Crystal record: MgRh3B (P63/mmc)

The starting structure is a calculated one from the Alexandria database (agm003038549).

How was it computed?
Structure relaxed by r2SCAN in our DFT code. Also run on that structure: the hybrid HSE06 (our DFT code). Relaxed separately: PBEsol (our DFT code).

Computing times, on virtual CPUs of a shared AMD EPYC server
Method | k-points | One run
r2SCAN (our DFT code) | 7×7×7 | 40 s on 1 CPU
r2SCAN (VASP) | 7×7×7 | not given
PBEsol (our DFT code) | 7×7×7 | 20 s on 1 CPU
LAK (VASP) | 7×7×7 | not given
TASK (VASP) | 7×7×7 | not given
HSE06 (our DFT code) | 7×7×7 | 40 s on 8 CPUs
One run is the wall time to compute the 10-atom cell from scratch, at fixed geometry with those k-points, plus any analysis of its bands, orbitals and charges, which differs between methods.

The resistivity is only the part that phonons cause in a perfect, ordered crystal, by the Boltzmann equation with harmonic phonons and no thermal expansion. In tests, half of 74 compounds measured 1.1 to 2 times r2SCAN's value, or 1.2 to 2.1 times PBEsol's, in part from their defects. A quarter measured more, carbides often several times as much, and a few about a third less than was computed. The mean over directions is the inverse of the mean conductivity, and is near a polycrystal's value. HSE06 tends to make a metal's bands too wide and its moments too large, so a GGA is often nearer to measurement. The density of states is a broadened average over interpolated bands, and can be 20% or more from the value at the Fermi level itself.

Where are the atoms?
Hexagonal, P63/mmc (No. 194), with a = 5.621 Å, c = 4.834 Å
B 2a (0, 0, 0)
Mg 2c (1/3, 2/3, 1/4)
Rh 6h (0.3449, 0.1725, 1/4)

What is known of its stability?
At 0 K, PBEsol finds no imaginary vibration in a supercell of 120 atoms.

What does the calculation predict?
Formation energy (eV/atom): r2SCAN gives −0.396, PBEsol gives −0.369
Volume per atom (Å³): r2SCAN gives 13.23, PBEsol gives 13.06
Resistivity from phonons at 300 K (mean over directions), in μΩ cm: PBEsol gives 28.8
Bulk modulus (GPa): PBEsol gives 187
Density of states at E_F (states/eV per atom): r2SCAN gives 0.76, HSE06 gives 0.52, PBEsol gives 0.80
Shear modulus (GPa): PBEsol gives 66

It has no band gap in r2SCAN, and the states at the Fermi level are mainly Rh d. It has none in HSE06 either.